Relaxed structures: BaZrGeO5

In BaZrGeO5, every Ge atom was replaced by Ti, Sn or Pb. Each began in the structure of BaZrGeO5, and the atoms and the lattice relaxed within its symmetry.

BaZrGeO5 (C2/c), relaxed in PBEsol (VASP):
{"group": "C2/c", "cell": {"a": 7.131, "b": 9.551, "c": 7.621, "beta": 113.53}, "sites": [["Ba", "4e", 0, 0.3312, 0.75], ["Ge", "4e", 0, 0.3138, 0.25], ["O", "4e", 0, 0.0672, 0.75], ["O", "8f", 0.0923, 0.2074, 0.1105], ["O", "8f", 0.191, 0.4271, 0.4067], ["Zr", "4a", 0, 0, 0]]}

BaZrTiO5 (C2/c), relaxed in PBEsol (VASP):
{"group": "C2/c", "cell": {"a": 7.241, "b": 9.641, "c": 7.697, "beta": 113.99}, "sites": [["Ba", "4e", 0, 0.328, 0.75], ["O", "4e", 0, 0.0642, 0.75], ["O", "8f", 0.0939, 0.2045, 0.1061], ["O", "8f", 0.1927, 0.4299, 0.4028], ["Ti", "4e", 0, 0.3124, 0.25], ["Zr", "4a", 0, 0, 0]]}

BaZrSnO5 (C2/c), relaxed in PBEsol (VASP):
{"group": "C2/c", "cell": {"a": 7.299, "b": 9.824, "c": 7.781, "beta": 113.23}, "sites": [["Ba", "4e", 0, 0.3252, 0.75], ["O", "4e", 0, 0.0621, 0.75], ["O", "8f", 0.0996, 0.2016, 0.0965], ["O", "8f", 0.199, 0.4378, 0.4217], ["Sn", "4e", 0, 0.3137, 0.25], ["Zr", "4a", 0, 0, 0]]}

BaZrPbO5 (C2/c), relaxed in PBEsol (VASP):
{"group": "C2/c", "cell": {"a": 7.309, "b": 9.988, "c": 7.831, "beta": 112.43}, "sites": [["Ba", "4e", 0, 0.3236, 0.75], ["O", "4e", 0, 0.0605, 0.75], ["O", "8f", 0.1018, 0.1983, 0.0875], ["O", "8f", 0.2004, 0.4447, 0.4341], ["Pb", "4e", 0, 0.3158, 0.25], ["Zr", "4a", 0, 0, 0]]}

BaZrTiO5 (C2/c), held on the lattice of BaZrGeO5, relaxed in r2SCAN (VASP):
{"group": "C2/c", "cell": {"a": 7.157, "b": 9.603, "c": 7.642, "beta": 113.45}, "sites": [["Ba", "4e", 0, 0.3307, 0.75], ["O", "4e", 0, 0.0658, 0.75], ["O", "8f", 0.0977, 0.2038, 0.1076], ["O", "8f", 0.1918, 0.4275, 0.4099], ["Ti", "4e", 0, 0.3114, 0.25], ["Zr", "4a", 0, 0, 0]]}

BaZrTiO5 (C2/c), held on the lattice of BaZrGeO5, relaxed in PBEsol (VASP):
{"group": "C2/c", "cell": {"a": 7.131, "b": 9.551, "c": 7.621, "beta": 113.53}, "sites": [["Ba", "4e", 0, 0.3301, 0.75], ["O", "4e", 0, 0.0664, 0.75], ["O", "8f", 0.0981, 0.2043, 0.1068], ["O", "8f", 0.1914, 0.429, 0.409], ["Ti", "4e", 0, 0.3117, 0.25], ["Zr", "4a", 0, 0, 0]]}
